Crystal record: BaAu11Zn (C2/m)

The starting structure is a calculated one from the Alexandria database (agm005700907).

The geometry is from r2SCAN (500 eV cutoff) under symmetry constraints. Values from PBEsol, the machine-learned potential PET-OMat-S and the hybrid HSE06 follow a separate relaxation.

Computing times, on virtual CPUs of a shared AMD EPYC server
Method | k-points | One run
r2SCAN | 7×7×5 | 2.3 min on 2 CPUs
PBEsol | 7×7×5 | 2.3 min on 2 CPUs
r2SCAN+SOC | 7×7×5 | 2.6 min on 6 CPUs
HSE06 | 7×7×5 | 52 s on 16 CPUs
PET-OMat-S | n/a | under 1 s on 1 CPU
One run is the wall time to compute the 13-atom cell from scratch, at fixed geometry with those k-points, plus any analysis of its bands, orbitals and charges, which differs between methods.

HSE06 tends to make a metal's bands too wide and its moments too large, so a GGA is often nearer to measurement. The density of states is a broadened average over interpolated bands, and can be 20% or more from the value at the Fermi level itself.

Property | r2SCAN | PBEsol | PET-OMat-S | HSE06
Formation energy (eV/atom) | −0.262 | −0.228 | −0.248 | −0.239
Bulk modulus (GPa) | n/a | 125 | 96 | n/a
Density of states within 0.4 eV of E_F (states/eV per atom) | 0.27 | 0.27 | n/a | 0.23
Shear modulus (GPa) | n/a | 22 | 11 | n/a

At 0 K, PBEsol finds no imaginary vibration at the zone centre.

The crystal is monoclinic (C2/m). Its primitive cell in POSCAR format:
BaAu11Zn
1.0
2.7704 -6.6057 0.0338
2.7704 6.6057 0.0338
-2.3197 0 6.8677
Zn Ba Au
1 1 11
Direct
0.5 0.5 0.5
0 0 0
0 0 0.5
0 0.5 0
0.5 0 0
0.6962 0.4781 0.2327
0.3038 0.5219 0.7673
0.5219 0.3038 0.7673
0.4781 0.6962 0.2327
0.9662 0.3226 0.3507
0.0338 0.6774 0.6493
0.6774 0.0338 0.6493
0.3226 0.9662 0.3507